Crystal record: Mn2Ni4ZnGe (C2/m)

The starting structure is that of Ni2MnGa (I4/mmm), with Ga replaced by equal parts of Zn and Ge in one ordered arrangement.

PBEsol: plane-wave DFT (VASP), gave the structure
MACE-MPA-0: machine-learned potential, relaxed for itself
SCAN: meta-GGA DFT (VASP), at the PBEsol geometry

Computing times, on virtual CPUs of a shared Intel Xeon server
Method | k-points | One run
PBEsol (VASP) | 11×11×6 | 3.4 min on 16 CPUs
SCAN (VASP) | 11×11×6 | 15 min on 12 CPUs
MACE-MPA-0 | n/a | under 1 s on 1 CPU
One run is the wall time to compute the 8-atom cell from scratch, at fixed geometry with those k-points, plus any analysis of its bands, orbitals and charges, which differs between methods.

The formation energy's elemental references include antiferromagnetic fcc Mn. The density of states is a broadened average over interpolated bands, and can be 20% or more from the value at the Fermi level itself. The spins were started parallel, and another order may lie lower.

The crystal is monoclinic (C2/m). Its primitive cell in POSCAR format:
Mn2Ni4ZnGe
1.0
-1.8546 1.8607 -3.3479
-1.8546 -1.8607 -3.3479
-3.7008 0 6.6958
Mn Ni Zn Ge
2 4 1 1
Direct
0.2473 0.2473 0.7444
0.7527 0.7527 0.2556
0.8762 0.8762 0.628
0.6262 0.6262 0.8775
0.3738 0.3738 0.1225
0.1238 0.1238 0.372
0.5 0.5 0.5
0 0 0

Property | PBEsol | MACE-MPA-0 | SCAN
Formation energy (eV/atom) | −0.217 | −0.224 | n/a
Spin moment per atom (μB) | 1.00 | n/a | 1.11
Volume per atom (Å³) | 11.54 | 12.13 | n/a
Bulk modulus (GPa) | n/a | 162 | n/a
Density of states at E_F (states/eV per atom) | 0.48 | n/a | 0.40

It has no band gap in PBEsol, and the states at the Fermi level are mainly Ni d and Mn d.

At 0 K, MACE-MPA-0 finds no imaginary vibration in a supercell of 32 atoms.